Relaxed structures: NiCu

The outermost plane of Cu on both faces of a (101) film of NiCu was replaced by Al, Ru or Ag. The film has 8 atoms in its cell. They relaxed, at the in-plane lattice that an earlier step gave it.

A (101) film of NiCu, about 8 Å thick ({111} on the underlying cubic axes), relaxed in LDA (VASP):
8
Lattice="4.2713 0 0 0 2.4405 0 0 0 19.009" pbc="T T F"
Ni 2.844 0 6.547
Cu 0.72 1.22 6.484
Ni 1.487 0 8.497
Cu 3.632 1.22 8.509
Ni 0.104 0 10.512
Cu 2.231 1.22 10.501
Ni 3.019 0 12.462
Cu 0.872 1.22 12.525

A (101) film of NiCu, about 8 Å thick ({111} on the underlying cubic axes), with Al for the outermost Cu, relaxed in LDA (VASP):
8
Lattice="4.2713 0 0 0 2.4405 0 0 0 19.0412" pbc="T T F"
Al 0.871 1.22 6.399
Ni 3.013 0 6.563
Ni 1.498 0 8.468
Cu 3.659 1.22 8.557
Cu 2.204 1.22 10.485
Ni 0.094 0 10.573
Ni 2.85 0 12.478
Al 0.72 1.22 12.642

A (101) film of NiCu, about 8 Å thick ({111} on the underlying cubic axes), with Ru for the outermost Cu, relaxed in LDA (VASP):
8
Lattice="4.2713 0 0 0 2.4405 0 0 0 19.0412" pbc="T T F"
Ni 3.987 0 6.075
Ru 1.852 1.22 6.625
Cu 3.988 1.22 8.195
Ni 1.853 0 8.749
Ni 4.01 0 10.293
Cu 1.875 1.22 10.846
Ru 4.011 1.22 12.417
Ni 1.876 0 12.967

A (101) film of NiCu, about 8 Å thick ({111} on the underlying cubic axes), with Ag for the outermost Cu, relaxed in LDA (VASP):
8
Lattice="4.2713 0 0 0 2.4405 0 0 0 19.0412" pbc="T T F"
Ag 1.864 1.22 5.801
Ni 3.999 0 6.786
Ni 1.864 0 8.091
Cu 3.999 1.22 8.853
Cu 1.864 1.22 10.188
Ni 3.999 0 10.951
Ni 1.864 0 12.256
Ag 3.999 1.22 13.24
